Computed properties of I4BrF3 (Imm2)

I4BrF3 was derived from ICl (Cmcm) by replacing Cl by Br, then replacing 75% of the Br by F in an ordered pattern.

Our DFT code relaxed the cell in r2SCAN+D3(BJ), with our DFT code's soft PAW datasets, plane waves to 500 eV, Gaussian smearing of 0.02 eV. A copy was also relaxed with the hybrid HSE06+D3(BJ) (our DFT code) and rVV10 (our DFT code).

Computing times, on virtual CPUs of a shared AMD EPYC server
Method | k-points | One run
r2SCAN+D3(BJ) (our DFT code) | 5×5×5 | 79 s on 1 CPU
r2SCAN+D3(BJ) (VASP) | 5×5×5 | not given
rVV10 (our DFT code) | 5×5×5 | 78 s on 1 CPU
TPSS (VASP) | 5×5×5 | not given
HSE06+D3(BJ) (our DFT code) | 4×4×4 | 92 s on 2 CPUs
One run is the wall time to compute the 8-atom cell from scratch, at fixed geometry with those k-points, plus any analysis of its bands, orbitals and charges, which differs between methods. Semilocal runs correct the energies, forces and stresses of HSE06+D3(BJ) (our DFT code) for a coarse k-mesh, and a single run's time leaves them out.

Spin-orbit coupling is left out of the properties listed below, though the crystal holds I. The formation energy's elemental references include the Br2 molecule and the I2 molecule. HSE06+D3(BJ) (our DFT code): In tests on layered crystals, this functional made a layer's own lattice about 1% too small, and put the layers about 3% too close. The HSE06+D3(BJ) k-mesh is coarse, which can put its gap about 0.05 eV off.

data_I4BrF3
_symmetry_space_group_name_H-M 'Imm2'
_symmetry_Int_Tables_number 44
_cell_length_a 7.205
_cell_length_b 15.629
_cell_length_c 4.404
_cell_angle_alpha 90
_cell_angle_beta 90
_cell_angle_gamma 90
loop_
_atom_site_label
_atom_site_fract_x
_atom_site_fract_y
_atom_site_fract_z
F1 0 0.2624 0.2644
F2 0.5 0 0.279
Br1 0 0 0.6578
I1 0 0.3794 0.0256
I2 0 0.1381 0.9916

Property | Method and value
Band gap (eV) | r2SCAN+D3(BJ) gives 0.98, HSE06+D3(BJ) gives 1.81, rVV10 gives 0.33
Formation energy (eV/atom) | r2SCAN+D3(BJ) gives −0.786, HSE06+D3(BJ) gives −0.805, rVV10 gives −0.903
Volume per atom (Å³) | r2SCAN+D3(BJ) gives 30.99, HSE06+D3(BJ) gives 30.24, rVV10 gives 29.77
Bulk modulus (GPa) | HSE06+D3(BJ) gives 9, rVV10 gives 13

In r2SCAN+D3(BJ) the gap is indirect; the valence edge is mainly I p; the conduction edge is mainly I p. Local-orbital PBEsol+D3 in the program SIESTA disagrees on the volume per atom, giving 26.08 Å³.

At 0 K, r2SCAN+D3(BJ) finds no imaginary vibration at the zone centre. Its r2SCAN+D3(BJ) energy of mixing from IBr and IF in the Cmcm structure is −13 meV/atom.